Hexagonal AgCu2Co from first principles

AgCu2Co was derived from AgCu2Al (P-6m2; itself made from Al by substitution) by replacing Al by Co.

Structure relaxed by PBEsol in the program VASP. Also run on that structure: r2SCAN (VASP). Relaxed separately: the machine-learned potential PET-OMat-S.

Computing times, on virtual CPUs of a shared server
Method | k-points | One run
PBEsol (VASP) | 15×15×4 | 2.2 min on 1 CPU
r2SCAN (VASP) | 15×15×4 | 7.1 min on 2 CPUs
PET-OMat-S | n/a | under 1 s on 1 CPU
One run is the wall time to compute the 4-atom cell from scratch, at fixed geometry with those k-points, plus any analysis of its bands, orbitals and charges, which differs between methods.

The plasma energy is the unscreened one, from the bands' slopes on the Fermi surface, which was sampled on a fine grid of its own, and not on the k-mesh. It is not the plasmon's energy, which is shifted by transitions between bands. Among metals that have been measured, Drude fits to optical data mostly come within 10% of such values for simple and noble metals. They are up to about 40% lower for transition metals and their compounds, and lower still for strongly correlated ones. The mean over directions is a root mean square. Bulk AgCu2Co was computed with parallel spins. At its relaxed geometry under PBEsol, the lower of two antiparallel starts ends within 15 meV per magnetic atom, so the true order is left open.

data_AgCu2Co
_symmetry_space_group_name_H-M 'P-6m2'
_symmetry_Int_Tables_number 187
_cell_length_a 2.617
_cell_length_b 2.617
_cell_length_c 8.518
_cell_angle_alpha 90
_cell_angle_beta 90
_cell_angle_gamma 120
loop_
_atom_site_label
_atom_site_fract_x
_atom_site_fract_y
_atom_site_fract_z
Co1 0.6667 0.3333 0
Cu1 0 0 0.2325
Ag1 0.6667 0.3333 0.5

Formation energy (eV/atom): PBEsol gives 0.216, PET-OMat-S gives 0.209
Spin moment per atom (μB): PBEsol gives 0.42, r2SCAN gives 0.46
Volume per atom (Å³): PBEsol gives 12.63, PET-OMat-S gives 13.25
Drude plasma energy (mean over directions), in eV: PBEsol gives 6.54

It has no band gap in PBEsol, and the states at the Fermi level are mainly Co d.

At 0 K, PBEsol finds no imaginary vibration at the zone centre. In PBEsol it is unstable against its elements.